Relaxed structures: Co2FeSi

In Co2FeSi, one Fe atom in 8 was replaced by Ge, Ag or Cd. All runs used one cell of 32 atoms, in which the atoms and the lattice relaxed.

Ge substituting for Fe in Co2FeSi (Fm-3m), 1 in 8, spin-polarized, relaxed in PBEsol:
{"group": "Fm-3m", "cell": {"a": 11.119}, "sites": [["Co", "32f", 0.1242, 0.1242, 0.1242], ["Co", "32f", 0.1256, 0.1256, 0.3744], ["Fe", "4b", 0, 0, 0.5], ["Fe", "24d", 0, 0.25, 0.25], ["Ge", "4a", 0, 0, 0], ["Si", "8c", 0.25, 0.25, 0.25], ["Si", "24e", 0, 0, 0.2547]]}

Ge substituting for Fe in Co2FeSi (Fm-3m), 1 in 8, spin-polarized, relaxed in r2SCAN:
{"group": "Fm-3m", "cell": {"a": 11.212}, "sites": [["Co", "32f", 0.1251, 0.1251, 0.3749], ["Co", "32f", 0.1251, 0.1251, 0.1251], ["Fe", "4b", 0, 0, 0.5], ["Fe", "24d", 0, 0.25, 0.25], ["Ge", "4a", 0, 0, 0], ["Si", "8c", 0.25, 0.25, 0.25], ["Si", "24e", 0, 0, 0.2527]]}

Ge substituting for Fe in Co2FeSi (Fm-3m), 1 in 8, spin-polarized, relaxed in HSE06:
{"group": "Fm-3m", "cell": {"a": 11.236}, "sites": [["Co", "32f", 0.125, 0.125, 0.125], ["Co", "32f", 0.1251, 0.1251, 0.3749], ["Fe", "4b", 0, 0, 0.5], ["Fe", "24d", 0, 0.25, 0.25], ["Ge", "4a", 0, 0, 0], ["Si", "8c", 0.25, 0.25, 0.25], ["Si", "24e", 0, 0, 0.2523]]}

Ag substituting for Fe in Co2FeSi (Fm-3m), 1 in 8, spin-polarized, relaxed in PBEsol:
{"group": "Fm-3m", "cell": {"a": 11.161}, "sites": [["Ag", "4a", 0, 0, 0], ["Co", "32f", 0.1242, 0.1242, 0.3758], ["Co", "32f", 0.1305, 0.1305, 0.1305], ["Fe", "4b", 0, 0, 0.5], ["Fe", "24d", 0, 0.25, 0.25], ["Si", "8c", 0.25, 0.25, 0.25], ["Si", "24e", 0, 0, 0.2497]]}

Ag substituting for Fe in Co2FeSi (Fm-3m), 1 in 8, spin-polarized, relaxed in r2SCAN:
{"group": "Fm-3m", "cell": {"a": 11.226}, "sites": [["Ag", "4a", 0, 0, 0], ["Co", "32f", 0.1243, 0.1243, 0.3757], ["Co", "32f", 0.1304, 0.1304, 0.1304], ["Fe", "4b", 0, 0, 0.5], ["Fe", "24d", 0, 0.25, 0.25], ["Si", "8c", 0.25, 0.25, 0.25], ["Si", "24e", 0, 0, 0.2492]]}

Ag substituting for Fe in Co2FeSi (Fm-3m), 1 in 8, spin-polarized, relaxed in HSE06:
{"group": "Fm-3m", "cell": {"a": 11.283}, "sites": [["Ag", "4a", 0, 0, 0], ["Co", "32f", 0.1245, 0.1245, 0.3755], ["Co", "32f", 0.1294, 0.1294, 0.1294], ["Fe", "4b", 0, 0, 0.5], ["Fe", "24d", 0, 0.25, 0.25], ["Si", "8c", 0.25, 0.25, 0.25], ["Si", "24e", 0, 0, 0.2516]]}

Cd substituting for Fe in Co2FeSi (Fm-3m), 1 in 8, spin-polarized, relaxed in PBEsol:
{"group": "Fm-3m", "cell": {"a": 11.177}, "sites": [["Cd", "4a", 0, 0, 0], ["Co", "32f", 0.1245, 0.1245, 0.3755], ["Co", "32f", 0.1302, 0.1302, 0.1302], ["Fe", "4b", 0, 0, 0.5], ["Fe", "24d", 0, 0.25, 0.25], ["Si", "8c", 0.25, 0.25, 0.25], ["Si", "24e", 0, 0, 0.2522]]}

Cd substituting for Fe in Co2FeSi (Fm-3m), 1 in 8, spin-polarized, relaxed in r2SCAN:
{"group": "Fm-3m", "cell": {"a": 11.253}, "sites": [["Cd", "4a", 0, 0, 0], ["Co", "32f", 0.1245, 0.1245, 0.3755], ["Co", "32f", 0.13, 0.13, 0.13], ["Fe", "4b", 0, 0, 0.5], ["Fe", "24d", 0, 0.25, 0.25], ["Si", "8c", 0.25, 0.25, 0.25], ["Si", "24e", 0, 0, 0.2516]]}

Cd substituting for Fe in Co2FeSi (Fm-3m), 1 in 8, spin-polarized, relaxed in HSE06:
{"group": "Fm-3m", "cell": {"a": 11.28}, "sites": [["Cd", "4a", 0, 0, 0], ["Co", "32f", 0.1245, 0.1245, 0.3755], ["Co", "32f", 0.1299, 0.1299, 0.1299], ["Fe", "4b", 0, 0, 0.5], ["Fe", "24d", 0, 0.25, 0.25], ["Si", "8c", 0.25, 0.25, 0.25], ["Si", "24e", 0, 0, 0.2512]]}
